YMnPdSi2 (I-4m2)

The starting structure is a calculated one from the Open Quantum Materials Database.

The geometry is from r2SCAN (our DFT code, 500 eV cutoff) under symmetry constraints. Single-point runs followed with the hybrid HSE06 (our DFT code). Values from PBEsol (our DFT code) and the machine-learned potential PET-OMat-S follow a separate relaxation.

Computing times, on virtual CPUs of a shared AMD EPYC server
Method | k-points | One run
r2SCAN (our DFT code) | 9×9×9 | 46 s on 1 CPU
r2SCAN (VASP) | 9×9×9 | not given
PBEsol (our DFT code) | 9×9×9 | 28 s on 1 CPU
r2SCAN (our DFT code, second run) | 9×9×9 | 32 s on 1 CPU
HSE06 (our DFT code) | 9×9×9 | 40 s on 6 CPUs
PET-OMat-S | n/a | under 1 s on 1 CPU
PBEsol+DMFT (w2dynamics) | 10×10×10 | not given
One run is the wall time to compute the 5-atom cell from scratch, at fixed geometry with those k-points, plus any analysis of its bands, orbitals and charges, which differs between methods. DMFT's k-points and times are for primitive cells, which can have fewer atoms, and one run covers its bands and all the iterations of its loop.

The properties listed below are for a state with no moment on Mn. The formation energy's elemental references include antiferromagnetic fcc Mn. HSE06 tends to make a metal's bands too wide and its moments too large, so a GGA is often nearer to measurement. The density of states is a broadened average over interpolated bands, and can be 20% or more from the value at the Fermi level itself.

{"space_group": "I-4m2 (No. 119)", "abc_angstrom": [4.046, 4.046, 9.794], "angles": [90, 90, 90], "sites": [["Si", "4e", 0, 0, 0.3745], ["Mn", "2c", 0, 0.5, 0.25], ["Y", "2a", 0, 0, 0], ["Pd", "2d", 0.5, 0, 0.25]]}

At 0 K, PBEsol finds no imaginary vibration at the zone centre.

Property | r2SCAN | HSE06 | PBEsol | PET-OMat-S
Formation energy (eV/atom) | −0.688 | n/a | −0.798 | −0.760
Volume per atom (Å³) | 16.03 | n/a | 15.72 | 16.75
Bulk modulus (GPa) | n/a | n/a | 152 | 80
Density of states at E_F (states/eV per atom) | 0.53 | 0.36 | 0.64 | n/a
Shear modulus (GPa) | n/a | n/a | 85 | 57
Debye temperature from elasticity (K) | n/a | n/a | 480 | 395
Highest phonon at Γ (cm⁻¹) | n/a | n/a | 421 | 371

It has no band gap in r2SCAN. It has none in HSE06 either. Dynamical mean-field theory (PBEsol+DMFT in w2dynamics; U = 6 eV and J = 0.76 eV on Mn d; U = 5.1 eV and J = 0.7 eV on Pd d) describes the paramagnet at 600 K. Such results depend on U and J. The paramagnet is a metal whose quasiparticles are damped, so its mass enhancement is rough. It has a mass enhancement of 2.2 and unscreened d moments of up to 1.4 μB.